Relaxed structures: ScPtGe

One point defect at a time was put into ScPtGe: Pt-on-Ge antisite; Sc interstitial; Pt interstitial. The perfect cell has 24 atoms. Its lattice was held, and the atoms relaxed.

ScPtGe (Pnma), relaxed in r2SCAN:
{"group": "Pnma", "cell": {"a": 6.644, "b": 4.221, "c": 7.428}, "sites": [["Ge", "4c", 0.1949, 0.25, 0.5931], ["Pt", "4c", 0.2051, 0.75, 0.4173], ["Sc", "4c", 0.0021, 0.25, 0.204]]}

ScPtGe (Pnma), relaxed in PBEsol:
{"group": "Pnma", "cell": {"a": 6.552, "b": 4.213, "c": 7.4}, "sites": [["Ge", "4c", 0.1976, 0.75, 0.5924], ["Pt", "4c", 0.2048, 0.25, 0.4173], ["Sc", "4c", 0.0006, 0.75, 0.2045]]}

A neutral Pt-on-Ge antisite in ScPtGe (Pnma), 24-atom cell, relaxed in r2SCAN:
24
Lattice="-6.6437 4.2207 0 6.6437 4.2207 0 0 -4.2207 -7.4277" pbc="T T T"
Pt -4.813 1.055 -6.819
Pt -1.909 1.055 -6.774
Pt 1.984 1.055 -6.795
Ge 4.621 1.055 -6.688
Sc -0.054 -0.929 -5.929
Sc -0.054 3.04 -5.929
Sc -3.302 3.031 -5.285
Sc 3.342 3.3 -5.285
Ge -5.428 1.055 -4.426
Ge 1.457 1.055 -4.36
Pt 5.24 1.055 -4.334
Pt -1.336 1.055 -4.187
Pt -5.282 3.15 -3.097
Pt 1.362 3.181 -3.097
Ge 5.389 3.125 -3.037
Ge -1.254 3.206 -3.037
Sc -3.348 1.055 -2.257
Sc 3.365 1.055 -2.104
Sc -0.005 1.055 -1.515
Sc -0.032 5.276 -1.422
Pt -2.001 3.015 -0.698
Ge -4.615 3.171 -0.68
Ge 2.029 3.16 -0.68
Pt 4.643 3.316 -0.698

A neutral Pt-on-Ge antisite in ScPtGe (Pnma), 24-atom cell, relaxed in PBEsol:
24
Lattice="-6.5525 4.2126 0 6.5525 4.2126 0 0 -4.2126 -7.3997" pbc="T T T"
Pt -4.744 1.053 -6.789
Pt 1.973 1.053 -6.78
Pt -1.889 1.053 -6.746
Ge 4.587 1.053 -6.667
Sc -0.044 -0.935 -5.904
Sc -0.044 3.042 -5.904
Sc -3.253 3.026 -5.266
Sc 3.299 3.293 -5.266
Ge -5.351 1.053 -4.4
Ge 1.45 1.053 -4.35
Pt 5.159 1.053 -4.311
Pt -1.291 1.053 -4.185
Pt -5.209 3.148 -3.087
Pt 1.344 3.171 -3.087
Ge 5.295 3.122 -3.029
Ge -1.257 3.197 -3.029
Sc -3.305 1.053 -2.25
Sc 3.311 1.053 -2.091
Sc -0.007 1.053 -1.515
Sc -0.048 5.266 -1.411
Pt -1.973 3.018 -0.688
Ge -4.569 3.165 -0.677
Ge 1.984 3.154 -0.677
Pt 4.58 3.301 -0.688

A neutral Sc interstitial in ScPtGe (Pnma), 24-atom cell, relaxed in r2SCAN (doubtful: the cell, or its vacuum, may be too small for this result):
25
Lattice="-6.6437 4.2207 0 6.6437 4.2207 0 0 -4.2207 -7.4277" pbc="T T T"
Pt -5.299 1.041 -6.762
Pt 1.345 1.07 -6.762
Ge 5.27 1.03 -6.685
Ge -1.374 1.08 -6.685
Sc -3.391 -1.055 -5.982
Sc 3.368 -1.055 -5.831
Sc 0.116 -1.055 -5.622
Sc -0.08 3.165 -5.375
Pt -1.98 0.949 -4.251
Ge -4.587 1.007 -4.334
Ge 2.057 1.104 -4.334
Pt 4.664 1.161 -4.251
Ge -0.62 -1.055 -3.19
Pt -4.811 3.165 -3.098
Ge -2.06 3.165 -3.117
Pt 1.147 3.165 -3.109
Sc 3.573 3.165 -2.921
Sc -0.153 1.208 -1.911
Sc -0.153 5.123 -1.911
Sc -3.422 4.967 -1.38
Sc 3.222 5.585 -1.38
Pt 5.165 3.165 -0.715
Ge -5.476 3.165 -0.635
Pt -1.546 3.165 -0.574
Ge 1.716 3.165 -0.647

A neutral Sc interstitial in ScPtGe (Pnma), 24-atom cell, relaxed in PBEsol (doubtful: the cell, or its vacuum, may be too small for this result):
25
Lattice="-6.5525 4.2126 0 6.5525 4.2126 0 0 -4.2126 -7.3997" pbc="T T T"
Pt -5.219 1.045 -6.733
Ge 5.172 1.028 -6.662
Ge -1.381 1.078 -6.662
Pt 1.333 1.061 -6.733
Sc -3.339 -1.053 -5.97
Sc 3.31 -1.053 -5.792
Sc 0.11 -1.053 -5.595
Sc -0.078 3.159 -5.404
Ge -4.54 1.001 -4.308
Ge 2.013 1.105 -4.308
Pt -1.942 0.934 -4.23
Pt 4.611 1.172 -4.23
Ge -0.632 -1.053 -3.179
Pt -4.736 3.159 -3.087
Ge -1.978 3.159 -3.115
Pt 1.054 3.159 -3.112
Sc 3.48 3.159 -2.906
Sc -0.131 1.167 -1.886
Sc -0.131 5.152 -1.886
Sc -3.353 1.371 -1.378
Sc -3.353 4.948 -1.378
Pt 5.073 3.159 -0.708
Ge -5.369 3.159 -0.627
Pt -1.466 3.159 -0.582
Ge 1.675 3.159 -0.648

A neutral Pt interstitial in ScPtGe (Pnma), 24-atom cell, relaxed in r2SCAN:
25
Lattice="-6.6437 4.2207 0 6.6437 4.2207 0 0 -4.2207 -7.4277" pbc="T T T"
Pt -4.646 0.929 -6.777
Pt 1.982 1.005 -6.806
Ge -2.04 0.915 -6.725
Ge 4.62 1.05 -6.747
Sc 0.051 3.177 -5.888
Sc -0.113 -1.134 -5.725
Sc -3.304 3.12 -5.504
Sc 3.277 3.073 -5.283
Ge 1.292 1.048 -4.432
Pt 5.244 0.99 -4.352
Ge -5.104 1.049 -4.304
Pt -1.354 1.035 -4.323
Pt 0.913 -1.012 -3.162
Pt 1.542 3.084 -3.056
Ge 5.078 3.079 -3.053
Ge -0.924 3.179 -3.131
Pt -3.223 2.732 -2.832
Sc 3.304 1.126 -1.969
Sc 3.269 4.731 -1.79
Sc -0.066 0.889 -1.525
Sc -0.017 5.331 -1.527
Ge -4.698 3.085 -0.74
Pt -1.448 3.123 -0.646
Ge 1.398 3.047 -0.534
Pt 4.935 3.053 -0.502

A neutral Pt interstitial in ScPtGe (Pnma), 24-atom cell, relaxed in PBEsol:
25
Lattice="-6.5525 4.2126 0 6.5525 4.2126 0 0 -4.2126 -7.3997" pbc="T T T"
Pt 1.929 1 -6.79
Pt -4.597 0.924 -6.741
Ge -1.978 0.923 -6.652
Ge 4.578 1.03 -6.701
Sc 0.07 3.164 -5.868
Sc -0.102 -1.124 -5.763
Sc -3.258 3.108 -5.54
Sc 3.239 3.071 -5.276
Ge 1.335 1.054 -4.408
Pt 5.21 0.985 -4.326
Ge -5.044 1.08 -4.273
Pt -1.276 1.005 -4.25
Pt 0.834 -0.952 -3.125
Ge -0.907 3.177 -3.079
Pt -3.223 2.688 -2.97
Ge 4.941 3.048 -3.03
Pt 1.547 3.101 -3.05
Sc 3.268 1.084 -1.991
Sc 3.25 4.762 -1.776
Sc -0.073 0.927 -1.462
Sc -0.021 5.294 -1.489
Ge -4.563 3.078 -0.742
Ge 1.483 3.031 -0.551
Pt -1.654 3.114 -0.635
Pt 4.841 3.031 -0.5
